Relaxed structures: Pb3CdSTe3

In Pb3CdSTe3, every Cd atom was replaced by Zn or Hg. Each began in the structure of Pb3CdSTe3, and the atoms and the lattice relaxed within its symmetry.

Pb3CdSTe3 (R3m), relaxed in PBEsol (our DFT code):
{"group": "R3m", "cell": {"a": 4.388, "c": 42.673}, "sites": [["Cd", "3a", 0, 0, 0.1229], ["Pb", "3a", 0, 0, 0.3716], ["Pb", "3a", 0, 0, 0.6315], ["Pb", "3a", 0, 0, 0.874], ["S", "3a", 0, 0, 0.0016], ["Te", "3a", 0, 0, 0.2526], ["Te", "3a", 0, 0, 0.4944], ["Te", "3a", 0, 0, 0.7514]]}

Pb3CdSTe3 (R3m), relaxed in r2SCAN0 (our DFT code):
{"group": "R3m", "cell": {"a": 4.426, "c": 43.251}, "sites": [["Cd", "3a", 0, 0, 0.123], ["Pb", "3a", 0, 0, 0.3717], ["Pb", "3a", 0, 0, 0.6311], ["Pb", "3a", 0, 0, 0.874], ["S", "3a", 0, 0, 0.0016], ["Te", "3a", 0, 0, 0.2524], ["Te", "3a", 0, 0, 0.4948], ["Te", "3a", 0, 0, 0.7514]]}

Pb3CdSTe3 (R3m), relaxed in LDA (CP2K):
{"group": "R3m", "cell": {"a": 4.343, "c": 42.042}, "sites": [["Cd", "3a", 0, 0, 0.1228], ["Pb", "3a", 0, 0, 0.3711], ["Pb", "3a", 0, 0, 0.6316], ["Pb", "3a", 0, 0, 0.8744], ["S", "3a", 0, 0, 0.0014], ["Te", "3a", 0, 0, 0.2529], ["Te", "3a", 0, 0, 0.4952], ["Te", "3a", 0, 0, 0.7506]]}

Pb3ZnSTe3 (R3m), unstable to distortion according to a learned potential, relaxed in PBEsol (our DFT code):
{"group": "R3m", "cell": {"a": 4.308, "c": 42.541}, "sites": [["Pb", "3a", 0, 0, 0.128], ["Pb", "3a", 0, 0, 0.3685], ["Pb", "3a", 0, 0, 0.6264], ["S", "3a", 0, 0, 0.9974], ["Te", "3a", 0, 0, 0.2452], ["Te", "3a", 0, 0, 0.5089], ["Te", "3a", 0, 0, 0.7484], ["Zn", "3a", 0, 0, 0.8771]]}

Pb3ZnSTe3 (R3m), unstable to distortion according to a learned potential, relaxed in r2SCAN0 (our DFT code) (doubtful: this method may have relaxed the cell to another structure than the given one):
{"group": "R3m", "cell": {"a": 4.339, "c": 45.781}, "sites": [["Pb", "3a", 0, 0, 0.1313], ["Pb", "3a", 0, 0, 0.3732], ["Pb", "3a", 0, 0, 0.63], ["S", "3a", 0, 0, 0.9918], ["Te", "3a", 0, 0, 0.2403], ["Te", "3a", 0, 0, 0.5026], ["Te", "3a", 0, 0, 0.7443], ["Zn", "3a", 0, 0, 0.8865]]}

Pb3ZnSTe3 (R3m), unstable to distortion according to a learned potential, relaxed in LDA (CP2K):
{"group": "R3m", "cell": {"a": 4.263, "c": 41.892}, "sites": [["Pb", "3a", 0, 0, 0.1277], ["Pb", "3a", 0, 0, 0.3686], ["Pb", "3a", 0, 0, 0.6269], ["S", "3a", 0, 0, 0.9975], ["Te", "3a", 0, 0, 0.2457], ["Te", "3a", 0, 0, 0.5082], ["Te", "3a", 0, 0, 0.748], ["Zn", "3a", 0, 0, 0.8773]]}

Pb3HgSTe3 (R3m), unstable to distortion according to a learned potential, relaxed in r2SCAN0 (our DFT code) (doubtful: this method may have relaxed the cell to another structure than the given one):
{"group": "R3m", "cell": {"a": 4.438, "c": 44.391}, "sites": [["Hg", "3a", 0, 0, 0.8832], ["Pb", "3a", 0, 0, 0.1291], ["Pb", "3a", 0, 0, 0.3721], ["Pb", "3a", 0, 0, 0.6309], ["S", "3a", 0, 0, 0.9937], ["Te", "3a", 0, 0, 0.2451], ["Te", "3a", 0, 0, 0.5015], ["Te", "3a", 0, 0, 0.7445]]}

Pb3HgSTe3 (R3m), unstable to distortion according to a learned potential, relaxed in LDA (CP2K):
{"group": "R3m", "cell": {"a": 4.352, "c": 41.916}, "sites": [["Hg", "3a", 0, 0, 0.8773], ["Pb", "3a", 0, 0, 0.1257], ["Pb", "3a", 0, 0, 0.3685], ["Pb", "3a", 0, 0, 0.629], ["S", "3a", 0, 0, 0.9986], ["Te", "3a", 0, 0, 0.25], ["Te", "3a", 0, 0, 0.5041], ["Te", "3a", 0, 0, 0.7468]]}

Pb3ZnSTe3 (R3m), held on the lattice of Pb3CdSTe3, relaxed in PBEsol (our DFT code):
{"group": "R3m", "cell": {"a": 4.388, "c": 42.673}, "sites": [["Pb", "3a", 0, 0, 0.3734], ["Pb", "3a", 0, 0, 0.6314], ["Pb", "3a", 0, 0, 0.872], ["S", "3a", 0, 0, 0.0026], ["Te", "3a", 0, 0, 0.2517], ["Te", "3a", 0, 0, 0.4913], ["Te", "3a", 0, 0, 0.7547], ["Zn", "3a", 0, 0, 0.1228]]}

Pb3ZnSTe3 (R3m), held on the lattice of Pb3CdSTe3, relaxed in r2SCAN0 (our DFT code) (doubtful: a control may not isolate what it is meant to, or may not be quite as described):
{"group": "R3m", "cell": {"a": 4.426, "c": 43.249}, "sites": [["Pb", "3a", 0, 0, 0.1304], ["Pb", "3a", 0, 0, 0.3719], ["Pb", "3a", 0, 0, 0.6297], ["S", "3a", 0, 0, 0.9928], ["Te", "3a", 0, 0, 0.2416], ["Te", "3a", 0, 0, 0.5037], ["Te", "3a", 0, 0, 0.745], ["Zn", "3a", 0, 0, 0.885]]}

Pb3ZnSTe3 (R3m), held on the lattice of Pb3CdSTe3, relaxed in LDA (CP2K) (doubtful: a control may not isolate what it is meant to, or may not be quite as described):
{"group": "R3m", "cell": {"a": 4.343, "c": 42.037}, "sites": [["Pb", "3a", 0, 0, 0.3712], ["Pb", "3a", 0, 0, 0.6297], ["Pb", "3a", 0, 0, 0.8708], ["S", "3a", 0, 0, 0.005], ["Te", "3a", 0, 0, 0.254], ["Te", "3a", 0, 0, 0.4944], ["Te", "3a", 0, 0, 0.7566], ["Zn", "3a", 0, 0, 0.1184]]}
